Hf2Zr3TiC2N4 (Amm2)

This crystal was modelled from HfZr2CN2 (I4mm; itself made from ZrN by substitution) by replacing 25% of the Zr by Ti in an ordered pattern.

We optimised the atoms and lattice with plane-wave PBE in VASP, keeping the symmetry. For comparison we relaxed it with the machine-learned potential PET-OMat-S.

Computing times, on virtual CPUs of a shared server
Method | k-points | One run
PBE (VASP) | 7×7×7 | 4.9 min on 2 CPUs
revTPSS (VASP) | 7×7×7 | 4.6 min on 6 CPUs
PET-OMat-S | n/a | under 1 s on 1 CPU
One run is the wall time to compute the 12-atom cell from scratch, at fixed geometry with those k-points, plus any analysis of its bands, orbitals and charges, which differs between methods.

The density of states is a broadened average over interpolated bands, and can be 20% or more from the value at the Fermi level itself. The formation energy's elemental references include diamond-cubic C. A review of the runs doubts the density of states, as the k-mesh, or the interpolation on it, may be too coarse.

data_Hf2Zr3TiC2N4
_symmetry_space_group_name_H-M 'Amm2'
_symmetry_Int_Tables_number 38
_cell_length_a 4.568
_cell_length_b 4.57
_cell_length_c 13.708
_cell_angle_alpha 90
_cell_angle_beta 90
_cell_angle_gamma 90
loop_
_atom_site_label
_atom_site_fract_x
_atom_site_fract_y
_atom_site_fract_z
C1 0.5 0 0.4985
C2 0 0 0.0023
N1 0.5 0 0.1698
N2 0 0 0.6702
N3 0 0 0.3277
N4 0.5 0 0.8317
Ti1 0 0 0.1618
Zr1 0.5 0 0.6652
Zr2 0.5 0 0.0028
Zr3 0 0 0.5032
Hf1 0.5 0 0.333
Hf2 0 0 0.834

Property | Method and value
Formation energy (eV/atom) | PBE gives −1.488, PET-OMat-S gives −1.520
Volume per atom (Å³) | PBE gives 11.93, PET-OMat-S gives 11.93
Bulk modulus (GPa) | PET-OMat-S gives 238
Density of states within 0.4 eV of E_F (states/eV per atom) | PBE gives 0.29

It has no band gap in PBE, and the states at the Fermi level are mainly Zr d and Ti d.

At 0 K, PET-OMat-S finds no imaginary vibration in a supercell of 48 atoms. Its PBE energy of mixing from HfZr2CN2 and HfTi2CN2 in the I4mm structure is +31 meV/atom.